Orthorhombic Nb6TaMo from first principles

Nb6TaMo was built from W3Mo (I4/mmm) by replacing W by Nb, then replacing 50% of the Mo by Ta in an ordered pattern.

How was it computed?
The geometry is from r2SCAN (VASP, 450 eV cutoff) under symmetry constraints. Values from PBEsol (VASP), the machine-learned potential PET-OMAD-S and SG4 (VASP) follow a separate relaxation.

Computing times, on virtual CPUs of a shared Intel Xeon server
Method | k-points | One run
r2SCAN (VASP) | 5×6×6 | 3.2 min on 12 CPUs
PBEsol (VASP) | 5×6×6 | 2.8 min on 6 CPUs
SG4 (VASP) | 5×6×6 | 2.4 min on 8 CPUs
PET-OMAD-S | n/a | under 1 s on 1 CPU
One run is the wall time to compute the 16-atom cell from scratch, at fixed geometry with those k-points, plus any analysis of its bands, orbitals and charges, which differs between methods.

SG4 is a GGA for solids, built on the semiclassical atom's expansion to fourth order. The density of states is a broadened average over interpolated bands, and can be 20% or more from the value at the Fermi level itself.

Where are the atoms?
The crystal is orthorhombic, Cmcm (No. 63), with a = 6.578 Å, b = 13.102 Å, c = 6.551 Å. Its sites are Mo 4c (0, 0.3736, 1/4); Ta 4c (0, 0.1233, 1/4); Nb 8d (1/4, 1/4, 0), 8e (0.258, 0, 0), 4c (0, 0.6268, 1/4), 4c (0, 0.1231, 3/4).

What does the calculation predict?
Method | Formation energy (eV/atom) | Volume per atom (Å³) | Bulk modulus (GPa) | Density of states within 0.4 eV of E_F (states/eV per atom)
r2SCAN | −0.029 | 17.65 | n/a | 1.21
PBEsol | −0.031 | 17.16 | n/a | 1.22
PET-OMAD-S | −0.024 | 17.23 | 162 | n/a
SG4 | −0.029 | 17.21 | n/a | 1.23

It has no band gap in r2SCAN, and the states at the Fermi level are mainly Nb d.

What is known of its stability?
At 0 K, PET-OMAD-S finds no imaginary vibration in a supercell of 64 atoms.